Relaxed structures: In7Te10

Hydrostatic pressure was applied to In7Te10. The atoms and the lattice relaxed at each pressure.

In7Te10 (R32), relaxed in r2SCAN (VASP):
{"group": "R32", "cell": {"a": 15.268, "c": 19.21}, "sites": [["In", "6c", 0, 0, 0.073], ["In", "18f", 0.004, 0.5847, 0.7494], ["In", "18f", 0.0801, 0.8862, 0.2711], ["Te", "6c", 0, 0, 0.3348], ["Te", "9d", 0, 0.4082, 0], ["Te", "9e", 0, 0.8305, 0.5], ["Te", "18f", 0.0299, 0.5637, 0.3955], ["Te", "18f", 0.0497, 0.1917, 0.1309]]}

In7Te10 (R32), at 1.5 GPa, relaxed in r2SCAN (VASP):
{"group": "R32", "cell": {"a": 14.831, "c": 18.892}, "sites": [["In", "6c", 0, 0, 0.0731], ["In", "18f", 0.0007, 0.578, 0.2515], ["In", "18f", 0.0853, 0.8896, 0.2694], ["Te", "6c", 0, 0, 0.3368], ["Te", "9d", 0, 0.3982, 0], ["Te", "9e", 0, 0.8399, 0.5], ["Te", "18f", 0.0296, 0.5644, 0.3992], ["Te", "18f", 0.0416, 0.1942, 0.1293]]}

In7Te10 (R32), at 1.5 GPa, relaxed in PBEsol (VASP):
{"group": "R32", "cell": {"a": 14.497, "c": 18.607}, "sites": [["In", "6c", 0, 0, 0.0735], ["In", "18f", 0.0028, 0.5757, 0.2519], ["In", "18f", 0.0881, 0.8919, 0.2691], ["Te", "6c", 0, 0, 0.3416], ["Te", "9d", 0, 0.3895, 0], ["Te", "9e", 0, 0.8472, 0.5], ["Te", "18f", 0.029, 0.563, 0.4022], ["Te", "18f", 0.0343, 0.1957, 0.129]]}

In7Te10 (R32), at 3 GPa, relaxed in r2SCAN (VASP):
{"group": "R32", "cell": {"a": 14.559, "c": 18.663}, "sites": [["In", "6c", 0, 0, 0.0732], ["In", "18f", 0.0031, 0.5764, 0.2521], ["In", "18f", 0.0875, 0.8909, 0.2684], ["Te", "6c", 0, 0, 0.3381], ["Te", "9d", 0, 0.393, 0], ["Te", "9e", 0, 0.8449, 0.5], ["Te", "18f", 0.029, 0.5643, 0.4014], ["Te", "18f", 0.037, 0.1956, 0.1286]]}

In7Te10 (R32), at 3 GPa, relaxed in PBEsol (VASP):
{"group": "R32", "cell": {"a": 14.277, "c": 18.397}, "sites": [["In", "6c", 0, 0, 0.0738], ["In", "18f", 0.0043, 0.5746, 0.2523], ["In", "18f", 0.0895, 0.8925, 0.2685], ["Te", "6c", 0, 0, 0.3428], ["Te", "9d", 0, 0.3855, 0], ["Te", "9e", 0, 0.8506, 0.5], ["Te", "18f", 0.0283, 0.5624, 0.4038], ["Te", "18f", 0.0308, 0.1968, 0.1286]]}

In7Te10 (R32), at 4.5 GPa, relaxed in r2SCAN (VASP):
{"group": "R32", "cell": {"a": 14.362, "c": 18.476}, "sites": [["In", "6c", 0, 0, 0.0734], ["In", "18f", 0.0043, 0.5752, 0.2525], ["In", "18f", 0.0886, 0.8914, 0.2679], ["Te", "6c", 0, 0, 0.3394], ["Te", "9d", 0, 0.3899, 0], ["Te", "9e", 0, 0.8479, 0.5], ["Te", "18f", 0.0284, 0.5638, 0.4027], ["Te", "18f", 0.0339, 0.1964, 0.1283]]}

In7Te10 (R32), at 4.5 GPa, relaxed in PBEsol (VASP):
{"group": "R32", "cell": {"a": 14.109, "c": 18.221}, "sites": [["In", "6c", 0, 0, 0.0741], ["In", "18f", 0.0048, 0.5736, 0.2525], ["In", "18f", 0.09, 0.8924, 0.2684], ["Te", "6c", 0, 0, 0.3438], ["Te", "9d", 0, 0.383, 0], ["Te", "9e", 0, 0.8527, 0.5], ["Te", "18f", 0.0277, 0.5615, 0.4048], ["Te", "18f", 0.0284, 0.1974, 0.1286]]}

In7Te10 (R32), at 6 GPa, relaxed in r2SCAN (VASP):
{"group": "R32", "cell": {"a": 14.202, "c": 18.315}, "sites": [["In", "6c", 0, 0, 0.0736], ["In", "18f", 0.0049, 0.5742, 0.2527], ["In", "18f", 0.0891, 0.8916, 0.2678], ["Te", "6c", 0, 0, 0.3406], ["Te", "9d", 0, 0.3874, 0], ["Te", "9e", 0, 0.8498, 0.5], ["Te", "18f", 0.0278, 0.5631, 0.4037], ["Te", "18f", 0.0316, 0.1969, 0.1283]]}

In7Te10 (R32), at 6 GPa, relaxed in PBEsol (VASP):
{"group": "R32", "cell": {"a": 13.975, "c": 18.068}, "sites": [["In", "6c", 0, 0, 0.0743], ["In", "18f", 0.0051, 0.5731, 0.2527], ["In", "18f", 0.0902, 0.8921, 0.2683], ["Te", "6c", 0, 0, 0.3446], ["Te", "9d", 0, 0.3811, 0], ["Te", "9e", 0, 0.8541, 0.5], ["Te", "18f", 0.0268, 0.198, 0.1286], ["Te", "18f", 0.0271, 0.5606, 0.4056]]}
